Crystal record: MgCd2Zn5Te8 (P3m1)

MgCd2Zn5Te8 was derived from MgCd2Zn5Se8 (P3m1; itself made from ZnSe by substitution) by replacing Se by Te.

Method
We optimised the atoms and lattice with plane-wave PBE in GPAW, keeping the symmetry. We then ran the hybrid HSEsol (VASP) on the result. For comparison we relaxed it with the machine-learned potential SevenNet-0.

Computing times, on virtual CPUs of a shared server
Method | k-points | One run
PBE (GPAW) | 7×7×1 | 4.6 min on 6 CPUs
MS2 (VASP) | 7×7×1 | not given
HSEsol (VASP) | 4×4×1 | not given
SevenNet-0 | n/a | under 1 s on 1 CPU
One run is the wall time to compute the 16-atom cell from scratch, at fixed geometry with those k-points, plus any analysis of its bands, orbitals and charges, which differs between methods.

Spin-orbit coupling is left out of the properties listed below, though the crystal holds Te.

Structure
data_MgCd2Zn5Te8
_symmetry_space_group_name_H-M 'P3m1'
_symmetry_Int_Tables_number 156
_cell_length_a 4.45
_cell_length_b 4.45
_cell_length_c 29.434
_cell_angle_alpha 90
_cell_angle_beta 90
_cell_angle_gamma 120
loop_
_atom_site_label
_atom_site_fract_x
_atom_site_fract_y
_atom_site_fract_z
Mg1 0.3333 0.6667 0.3788
Zn1 0 0 0.9987
Zn2 0.3333 0.6667 0.1188
Zn3 0 0 0.5042
Zn4 0.3333 0.6667 0.624
Zn5 0.3333 0.6667 0.8784
Te1 0 0 0.0898
Te2 0.3333 0.6667 0.2096
Te3 0 0 0.3437
Te4 0.3333 0.6667 0.4747
Te5 0 0 0.5952
Te6 0.3333 0.6667 0.7148
Te7 0 0 0.8494
Te8 0.3333 0.6667 0.9696
Cd1 0 0 0.2475
Cd2 0 0 0.7528

Properties
Property | Method and value
Band gap (eV) | PBE gives 0.88, HSEsol gives 1.60
Formation energy (eV/atom) | PBE gives −0.497, SevenNet-0 gives −0.532
Volume per atom (Å³) | PBE gives 31.54, SevenNet-0 gives 31.78
Bulk modulus (GPa) | SevenNet-0 gives 40

In PBE the gap is direct; the valence edge is mainly Te p; the conduction edge is mainly Zn s and Te s.

Stability
At 0 K, SevenNet-0 finds no imaginary vibration in a supercell of 64 atoms.